Relaxed structures: ZnTiO3

In ZnTiO3, every Zn atom was replaced by Mg, Mn, Cd or Hg. Each began in the structure of ZnTiO3, and the atoms and the lattice relaxed within its symmetry.

CdTiO3 (Imma), relaxed in PBEsol (GPAW):
{"group": "Imma", "cell": {"a": 5.489, "b": 7.558, "c": 5.297}, "sites": [["Cd", "4e", 0, 0.25, 0.9808], ["O", "4e", 0, 0.25, 0.3883], ["O", "8g", 0.25, 0.0583, 0.75], ["Ti", "4b", 0, 0, 0.5]]}

HgTiO3 (Imma), unstable to distortion according to a learned potential, relaxed in PBEsol (GPAW):
{"group": "Imma", "cell": {"a": 5.542, "b": 7.646, "c": 5.355}, "sites": [["Hg", "4e", 0, 0.25, 0.9899], ["O", "4e", 0, 0.25, 0.3977], ["O", "8g", 0.25, 0.0527, 0.75], ["Ti", "4b", 0, 0, 0.5]]}

CdTiO3 (Imma), held on the lattice of ZnTiO3, relaxed in PBEsol (GPAW):
{"group": "Imma", "cell": {"a": 5.463, "b": 7.395, "c": 4.993}, "sites": [["Cd", "4e", 0, 0.25, 0.9757], ["O", "4e", 0, 0.25, 0.3897], ["O", "8g", 0.25, 0.0597, 0.75], ["Ti", "4b", 0, 0, 0.5]]}
